Relaxed structures: Co2TiO4

One point defect at a time was put into Co2TiO4: O vacancy (next to 3 Co and 1 Ti); Ti-on-Co antisite (6-fold site); Ti-on-Co antisite (4-fold site). The perfect cell has 28 atoms. Its lattice was held, and the atoms relaxed.

A neutral O vacancy (next to 3 Co and 1 Ti) in Co2TiO4 (Imma), 28-atom cell, spin-polarized, not the ground state, relaxed in r2SCAN:
27
Lattice="-5.8872 0 0 0 -5.9466 0 0 0 8.517" pbc="T T T"
O -4.575 -4.448 0.04
O -1.312 -4.448 0.04
O -4.573 -1.545 0.038
O -1.314 -1.545 0.038
Ti 0 -0.076 0.119
Co -2.944 -4.486 1.167
O 0 -5.935 2.012
Co -4.564 -1.565 2.152
Co -1.323 -1.565 2.152
O -2.944 -2.898 2.284
O -2.944 -0.117 2.297
Co 0 -4.354 3.142
Ti -2.944 -5.889 4.175
O -4.267 -4.431 4.236
O -1.621 -4.431 4.236
Ti -2.944 -2.899 4.209
O -4.277 -1.47 4.254
O -1.61 -1.47 4.254
Co 0 -1.382 5.373
O -2.944 -5.91 6.189
O -2.944 -3.074 6.212
Co -4.396 -4.484 6.401
Co -1.491 -4.484 6.401
O 0 -3.003 6.494
O 0 -5.842 6.612
Co -2.944 -1.505 7.374
Ti 0 -3.024 8.323

A neutral O vacancy (next to 3 Co and 1 Ti) in Co2TiO4 (Imma), 28-atom cell, spin-polarized, not the ground state, relaxed in PBEsol:
27
Lattice="-5.7356 0 0 0 -5.9282 0 0 0 8.4427" pbc="T T T"
O -4.414 -4.451 0.039
O -1.322 -4.451 0.039
O -4.432 -1.561 0.06
O -1.304 -1.561 0.06
Ti 0 -0.071 0.072
Co -2.868 -4.397 1.215
O 0 -0.004 2.017
Co -4.439 -1.545 2.119
Co -1.296 -1.545 2.119
O -2.868 -0.08 2.225
O -2.868 -2.817 2.262
Co 0 -4.365 3.09
Ti -2.868 -0.047 4.122
O -4.187 -4.43 4.197
O -1.549 -4.43 4.197
O -4.208 -1.472 4.18
O -1.528 -1.472 4.18
Ti -2.868 -3.012 4.272
Co 0 -1.38 5.334
O -2.868 -5.894 6.15
O -2.868 -2.952 6.196
Co -4.243 -4.445 6.353
Co -1.493 -4.445 6.353
O 0 -3.005 6.375
O 0 -5.85 6.554
Co -2.868 -1.434 7.352
Ti 0 -3.043 8.217

A neutral O vacancy (next to 3 Co and 1 Ti) in Co2TiO4 (Imma), 28-atom cell, spin-polarized, not the ground state, relaxed in r2SCAN+rVV10:
27
Lattice="-5.8653 0 0 0 -5.9345 0 0 0 8.4844" pbc="T T T"
O -4.555 -4.441 0.041
O -1.311 -4.441 0.041
O -4.551 -1.543 0.041
O -1.314 -1.543 0.041
Ti 0 -0.077 0.124
Co -2.933 -4.487 1.165
O 0 -5.917 2.013
Co -4.554 -1.571 2.144
Co -1.311 -1.571 2.144
O -2.933 -2.897 2.269
O -2.933 -0.132 2.282
Co 0 -4.317 3.114
Ti -2.933 -5.871 4.159
O -4.256 -4.42 4.216
O -1.61 -4.42 4.216
Ti -2.933 -2.888 4.192
O -4.265 -1.465 4.237
O -1.6 -1.465 4.237
Co 0 -1.378 5.354
O -2.933 -5.901 6.165
O -2.933 -3.067 6.188
Co -4.382 -4.474 6.376
Co -1.484 -4.474 6.376
O 0 -2.996 6.468
O 0 -5.83 6.589
Co -2.933 -1.502 7.349
Ti 0 -3.019 8.299

A neutral Ti-on-Co antisite (6-fold site) in Co2TiO4 (Imma), 28-atom cell, spin-polarized, not the ground state, relaxed in r2SCAN:
{"group": "P2/m", "cell": {"a": 5.887, "b": 5.947, "c": 8.517, "beta": 90.0}, "sites": [["Co", "1a", 0, 0, 0], ["Co", "1f", 0, 0.5, 0.5], ["Co", "1h", 0.5, 0.5, 0.5], ["Co", "2m", 0.2524, 0, 0.6248], ["Co", "2n", 0.2591, 0.5, 0.885], ["O", "2m", 0.0236, 0, 0.2473], ["O", "2m", 0.4803, 0, 0.2349], ["O", "2n", 0.017, 0.5, 0.2411], ["O", "2n", 0.4713, 0.5, 0.2478], ["O", "4o", 0.2541, 0.2532, 0.4812], ["O", "4o", 0.2625, 0.2289, 0.0156], ["Ti", "1d", 0.5, 0, 0], ["Ti", "4o", 0.2412, 0.2567, 0.2609]]}

A neutral Ti-on-Co antisite (6-fold site) in Co2TiO4 (Imma), 28-atom cell, spin-polarized, not the ground state, relaxed in PBEsol:
{"group": "P2/m", "cell": {"a": 5.736, "b": 5.928, "c": 8.443, "beta": 90.0}, "sites": [["Co", "1a", 0, 0, 0], ["Co", "1f", 0, 0.5, 0.5], ["Co", "1h", 0.5, 0.5, 0.5], ["Co", "2m", 0.2554, 0, 0.6212], ["Co", "2n", 0.2623, 0.5, 0.8887], ["O", "2m", 0.017, 0, 0.2475], ["O", "2m", 0.4797, 0, 0.2368], ["O", "2n", 0.0113, 0.5, 0.2442], ["O", "2n", 0.4734, 0.5, 0.2499], ["O", "4o", 0.2517, 0.2537, 0.4839], ["O", "4o", 0.2596, 0.2346, 0.0163], ["Ti", "1d", 0.5, 0, 0], ["Ti", "4o", 0.2381, 0.2552, 0.2591]]}

A neutral Ti-on-Co antisite (6-fold site) in Co2TiO4 (Imma), 28-atom cell, spin-polarized, not the ground state, relaxed in r2SCAN+rVV10:
{"group": "P2/m", "cell": {"a": 5.865, "b": 5.935, "c": 8.484, "beta": 90.0}, "sites": [["Co", "1a", 0, 0, 0], ["Co", "1f", 0, 0.5, 0.5], ["Co", "1h", 0.5, 0.5, 0.5], ["Co", "2m", 0.2534, 0, 0.6251], ["Co", "2n", 0.2595, 0.5, 0.8851], ["O", "2m", 0.0225, 0, 0.2473], ["O", "2m", 0.4797, 0, 0.2352], ["O", "2n", 0.0158, 0.5, 0.2415], ["O", "2n", 0.4711, 0.5, 0.248], ["O", "4o", 0.2544, 0.253, 0.482], ["O", "4o", 0.2621, 0.2293, 0.0156], ["Ti", "1d", 0.5, 0, 0], ["Ti", "4o", 0.2403, 0.2564, 0.2612]]}

A neutral Ti-on-Co antisite (4-fold site) in Co2TiO4 (Imma), 28-atom cell, spin-polarized, not the ground state, relaxed in r2SCAN:
28
Lattice="-5.8872 0 0 0 -5.9466 0 0 0 8.517" pbc="T T T"
Ti 0 -2.894 0.023
Ti 0 -0.079 0.023
O -4.46 -4.46 0.053
O -1.427 -4.46 0.053
Ti -2.944 -4.46 1.133
O 0 -2.939 1.96
O 0 -0.034 1.96
Co -4.45 -1.487 2.12
Co -1.437 -1.487 2.12
O -2.944 -2.973 2.2
O -2.944 0 2.2
Co 0 -4.46 3.156
O -4.262 -4.46 4.238
O -1.625 -4.46 4.238
O -4.264 -1.487 4.236
O -1.623 -1.487 4.236
Ti -2.944 -2.97 4.337
Ti -2.944 -0.003 4.337
Co 0 -1.487 5.394
O -2.944 -5.885 6.209
O -2.944 -3.035 6.209
Co -4.438 -4.46 6.372
Co -1.449 -4.46 6.372
O 0 -5.871 6.582
O 0 -3.048 6.582
Co -2.944 -1.487 7.386
O -4.522 -1.487 8.495
O -1.365 -1.487 8.495

A neutral Ti-on-Co antisite (4-fold site) in Co2TiO4 (Imma), 28-atom cell, spin-polarized, not the ground state, relaxed in PBEsol:
28
Lattice="-5.7356 0 0 0 -5.9282 0 0 0 8.4427" pbc="T T T"
O -4.355 -4.446 0.029
O -1.381 -4.446 0.029
Ti 0 -2.902 0.009
Ti 0 -0.062 0.009
Ti -2.868 -4.446 1.155
O 0 -5.92 1.955
O 0 -2.973 1.955
Co -4.401 -1.482 2.102
Co -1.334 -1.482 2.102
O -2.868 -2.94 2.179
O -2.868 -0.024 2.179
Co 0 -4.446 3.124
O -4.181 -4.446 4.204
O -1.554 -4.446 4.204
O -4.182 -1.482 4.177
O -1.554 -1.482 4.177
Ti -2.868 -2.963 4.33
Ti -2.868 -0.001 4.33
Co 0 -1.482 5.348
O -2.868 -5.874 6.203
O -2.868 -3.019 6.203
Co -4.35 -4.446 6.275
Co -1.386 -4.446 6.275
O 0 -5.888 6.508
O 0 -3.005 6.508
Co -2.868 -1.482 7.309
O -4.403 -1.482 8.439
O -1.332 -1.482 8.439

A neutral Ti-on-Co antisite (4-fold site) in Co2TiO4 (Imma), 28-atom cell, spin-polarized, not the ground state, relaxed in r2SCAN+rVV10:
28
Lattice="-5.8653 0 0 0 -5.9345 0 0 0 8.4844" pbc="T T T"
O -4.445 -4.451 0.049
O -1.42 -4.451 0.049
Ti 0 -2.893 0.02
Ti 0 -0.074 0.02
Ti -2.933 -4.451 1.13
O 0 -2.937 1.955
O 0 -0.03 1.955
Co -4.435 -1.484 2.112
Co -1.43 -1.484 2.112
O -2.933 -2.964 2.192
O -2.933 -0.003 2.192
Co 0 -4.451 3.147
O -4.248 -4.451 4.223
O -1.618 -4.451 4.223
O -4.252 -1.484 4.219
O -1.614 -1.484 4.219
Ti -2.933 -2.964 4.321
Ti -2.933 -0.003 4.321
Co 0 -1.484 5.37
O -2.933 -5.875 6.193
O -2.933 -3.027 6.193
Co -4.419 -4.451 6.345
Co -1.446 -4.451 6.345
O 0 -5.862 6.552
O 0 -3.04 6.552
Co -2.933 -1.484 7.361
O -4.505 -1.484 8.466
O -1.36 -1.484 8.466
